SrCa2F6 (P-31m)

SrCa2F6 was derived from SrMg2F6 (P-31m) by replacing Mg by Ca.

Our DFT code relaxed the cell in r2SCAN, with our DFT code's soft PAW datasets, plane waves to 500 eV, Gaussian smearing of 0.02 eV. That geometry also served for G0W0@HSE06 (VASP). A copy was also relaxed with PBEsol (VASP).

Computing times, on virtual CPUs of a shared Intel Xeon server
Method | k-points | One run
r2SCAN (our DFT code) | 5×5×5 | 36 s on 1 CPU
PBEsol (VASP) | 5×5×5 | not given
r2SCAN+D3(BJ) (our DFT code) | 5×5×5 | 26 s on 1 CPU
B3LYP+SOC (our DFT code) | 3×3×3 | 2.2 min on 2 CPUs
HSE06 (VASP) | 3×3×3 | not given
G0W0@HSE06 (VASP) | 3×3×3 | not given
evGW0@r2SCAN (VASP) | 3×3×3 | not given
G0W0+BSE (VASP) | 4×4×4 | not given
One run is the wall time to compute the 9-atom cell from scratch, at fixed geometry with those k-points, plus any analysis of its bands, orbitals and charges, which differs between methods. The time of a method with +BSE in its name includes its semilocal bands and screening, but not the run whose gap it borrows.

The G0W0@HSE06 gap is rough, as its basis and k-mesh aren't fully converged.

The crystal is trigonal (P-31m). Its primitive cell in POSCAR format:
SrCa2F6
1.0
5.9523 0 0
-2.9762 5.1549 0
0 0 4.9282
F Ca Sr
6 2 1
Direct
0.3438 0 0.2716
0.6562 0 0.7284
0 0.3438 0.2716
0 0.6562 0.7284
0.6562 0.6562 0.2716
0.3438 0.3438 0.7284
0.3333 0.6667 0.5
0.6667 0.3333 0.5
0 0 0

Sr has 6 F at 2.45 Å; Ca has 6 F at 2.25 Å.

Property | Method and value
Band gap (eV) | r2SCAN gives 7.46, G0W0@HSE06 gives 11.00, PBEsol gives 6.69
Formation energy (eV/atom) | r2SCAN gives −4.126, PBEsol gives −3.866
Volume per atom (Å³) | r2SCAN gives 16.80, PBEsol gives 16.68
Mean static permittivity | r2SCAN gives 8.0, PBEsol gives 7.7
Bulk modulus (GPa) | PBEsol gives 55
Harmonic-mean electron mass (m_e) | r2SCAN gives 0.583, PBEsol gives 0.571

In r2SCAN the gap is direct; the valence edge is mainly F p; the conduction edge is mainly Ca s and Sr s. The self-consistent evGW0@r2SCAN in the program VASP gives a band gap of 10.94 eV. Excitons were added by the Bethe-Salpeter equation (G0W0+BSE, in VASP), on PBEsol bands moved rigidly to the gap of G0W0@HSE06. In tests, such excitons' binding energies lay up to 35% above those of published calculations. The ions are held still. In a polar crystal their screening weakens the real binding, at times severalfold if it is well under 1 eV. The equation's k-mesh and limited bands can put its refractive index 5% off, or 10% near the absorption edge. Too narrow a borrowed gap puts the excitons too low by as much, and an index too high. In G0W0+BSE, the lowest direct exciton's binding energy is 1.57 eV, the lowest bright exciton's energy is 9.43 eV and the mean refractive index at 589 nm is 1.43. The binding energy counts from the smallest direct gap, and that exciton is bright.

At 0 K, r2SCAN finds no imaginary vibration at the zone centre, though local-orbital vdW-DF-cx in the program SIESTA finds a vibration that is very soft or unstable.